Relaxed structures: MgCdZn3Se5

The amount of N in MgCdZn3Se5 was varied, by putting it in place of one Se atom (site 4 of 5) in cells of 30 and 10 atoms. In each cell the atoms and the lattice relaxed.

N substituting for Se (site 4 of 5) in MgCdZn3Se5 (R3m), 6.67% N, spin-polarized, relaxed in PBE (VASP):
30
Lattice="-0.0011 -7.0747 -0.0044 6.1253 -3.5364 -0.0087 -2.0598 1.1892 16.8847" pbc="T T T"
Se 0.011 -4.709 0.721
Se 4.083 -4.73 0.716
Se 2.029 -1.172 0.755
Cd -0.002 -4.713 3.359
Cd 4.079 -4.716 3.354
Cd 2.034 -1.175 3.409
Se 2.039 -5.878 4.53
Se -0.016 -2.365 4.535
Se 4.095 -2.364 4.522
Zn 2.034 -5.881 7.025
Zn -0.016 -2.359 7.03
Zn 4.084 -2.358 7.017
Se 4.053 -7.086 7.814
Se 2.037 -3.506 7.818
Se 0.016 -0.009 7.82
Zn 3.696 -7.286 10.355
Zn 2.032 -3.096 10.359
Zn 0.364 -0.21 10.362
Se 4.074 -4.712 10.85
Se -0.008 -4.71 10.854
N 2.032 -1.173 10.942
Zn 2.025 -1.169 12.924
Zn -0.02 -4.704 13.295
Zn 4.063 -4.706 13.29
Se 2.023 -5.941 14.06
Se 0.031 -2.32 14.065
Se 4.021 -2.322 14.062
Mg 2.013 -5.908 16.637
Mg -0.004 -2.328 16.641
Mg 4.055 -2.341 16.638

N substituting for Se (site 4 of 5) in MgCdZn3Se5 (R3m), 20% N, spin-polarized, relaxed in PBE (VASP):
10
Lattice="3.8485 0 0 -1.9243 3.6968 0.0667 0 -2.1411 16.6828" pbc="T T T"
Se -0.023 2.501 0.736
Cd -0.023 2.466 3.373
Se 1.902 1.082 4.529
Zn 1.902 0.973 7.023
Se -0.023 -0.352 7.811
Zn -0.023 -0.23 10.369
N 1.902 -0.265 10.967
Zn 1.902 -0.552 12.903
Se 1.902 1.809 13.883
Mg -0.023 -1.982 16.386
